Crystal record: MgVRh2 (P4/mmm)

This crystal was derived from MgWRh2 (P4/mmm) by replacing W by V.

How was it computed?
The geometry is from PBEsol (our DFT code, 420 eV cutoff) under symmetry constraints. Values from the machine-learned potential PET-OMat-S follow a separate relaxation.

Computing times, on virtual CPUs of a shared AMD EPYC server
Method | k-points | One run
PBEsol (our DFT code) | 14×14×6 | 28 s on 1 CPU
r2SCAN (our DFT code) | 14×14×6 | 20 s on 1 CPU
TM (VASP) | 14×14×6 | not given
HSE06 (our DFT code) | 11×11×5 | 32 s on 4 CPUs
PET-OMat-S | n/a | under 1 s on 1 CPU
One run is the wall time to compute the 4-atom cell from scratch, at fixed geometry with those k-points, plus any analysis of its bands, orbitals and charges, which differs between methods.

PBEsol: This metal's shear constants change too much with the k-mesh or smearing to give. Bulk MgVRh2 was computed without spin, since parallel spins gain little or nothing in it. At its relaxed geometry under PBEsol, an antiparallel start keeps its moments and ends about 10 meV per magnetic atom lower, which may be the k-mesh's error, so whether it is magnetic is left open. The plasma energy is the unscreened one, from the bands' slopes on the Fermi surface, which was sampled on a fine grid of its own, and not on the k-mesh. It is not the plasmon's energy, which is shifted by transitions between bands. Among metals that have been measured, Drude fits to optical data mostly come within 10% of such values for simple and noble metals. They are up to about 40% lower for transition metals and their compounds, and lower still for strongly correlated ones. The mean over directions is a root mean square. The product ρλ of resistivity and mean free path follows from the Fermi surface alone, which was sampled on a fine grid of its own, and not on the k-mesh. It assumes one mean free path λ for all electrons, and gives neither ρ nor λ by itself. The smaller it is, the less resistivity a thin film's or wire's surfaces add. As a guide to real films it is rough: among metals that have been measured, fits to resistivity against thickness match it for some, and are larger for most, at times tenfold. The mean over directions is a harmonic one.

Where are the atoms?
data_MgVRh2
_symmetry_space_group_name_H-M 'P4/mmm'
_symmetry_Int_Tables_number 123
_cell_length_a 2.891
_cell_length_b 2.891
_cell_length_c 6.746
_cell_angle_alpha 90
_cell_angle_beta 90
_cell_angle_gamma 90
loop_
_atom_site_label
_atom_site_fract_x
_atom_site_fract_y
_atom_site_fract_z
Mg1 0 0 0
Rh1 0.5 0.5 0.2729
V1 0 0 0.5

What does the calculation predict?
Formation energy (eV/atom): PBEsol gives −0.435, PET-OMat-S gives −0.458
Volume per atom (Å³): PBEsol gives 14.09, PET-OMat-S gives 14.58
Drude plasma energy (mean over directions), in eV: PBEsol gives 5.17
Resistivity times mean free path, ρλ (mean over directions), in 10⁻¹⁶ Ω m²: PBEsol gives 7.40

It has no band gap in PBEsol, and the states at the Fermi level are mainly V d and Rh d. It has none in HSE06 either.

What is known of its stability?
At 0 K, PBEsol finds an imaginary vibration in a supercell of 200 atoms, which may only come from too few k-points, though r2SCAN in our DFT code finds no imaginary vibration at the zone centre.